Crystal record: CuAgTl2Sn4P8 (C2)

This crystal was derived from CuInSn2P4 (I-4; itself made from MgGeP2 by substitution) by replacing In by Tl, then replacing 50% of the Cu by Ag in an ordered pattern.

The geometry is from PBEsol (VASP, 500 eV cutoff) under symmetry constraints. Single-point runs followed with LAK (VASP). Values from the machine-learned potential PET-OMat-S follow a separate relaxation.

Computing times, on virtual CPUs of a shared server
Method | k-points | One run
PBEsol (VASP) | 4×4×3 | 3.8 min on 8 CPUs
LAK (VASP) | 4×4×3 | 8.2 min on 12 CPUs
HSE06+D3(BJ) (VASP) | 2×2×2 | 6.4 min on 12 CPUs
PET-OMat-S | n/a | under 1 s on 1 CPU
One run is the wall time to compute the 16-atom cell from scratch, at fixed geometry with those k-points, plus any analysis of its bands, orbitals and charges, which differs between methods.

Spin-orbit coupling is left out of the properties listed below, though the crystal holds Tl. The formation energy's elemental references include orthorhombic P.

The crystal is monoclinic, C2 (No. 5), with a = 8.204 Å, b = 11.494 Å, c = 8.213 Å, β = 90.0°. Its sites are P 4c (0.005, 0.3807, 0.244), 4c (0.493, 0.3874, 0.269), 4c (0.232, 0.1106, 0.495), 4c (0.257, 0.1215, 0.006); Ag 2a (0, 0.5004, 0); Cu 2b (0, 0.9994, 1/2); Tl 4c (0.252, 0.2501, 0.745); Sn 2a (0, 0.0010, 0), 2b (0, 0.4992, 1/2), 4c (0.250, 0.2498, 0.255). Tl has 4 P at 2.59 to 2.62 Å; Cu has 4 P at 2.29 Å; Ag has 4 P at 2.43 Å.

At 0 K, PET-OMat-S finds no imaginary vibration at the zone centre. In PBEsol it is unstable against its elements.

Band gap (eV): PBEsol gives 0.00, LAK gives 0.38
Formation energy (eV/atom): PBEsol gives 0.025, PET-OMat-S gives 0.014
Volume per atom (Å³): PBEsol gives 24.20, PET-OMat-S gives 25.37
Bulk modulus (GPa): PET-OMat-S gives 57
Harmonic-mean electron mass (m_e): LAK gives 0.044
Harmonic-mean hole mass (m_e): LAK gives 0.11

It has no band gap in PBEsol.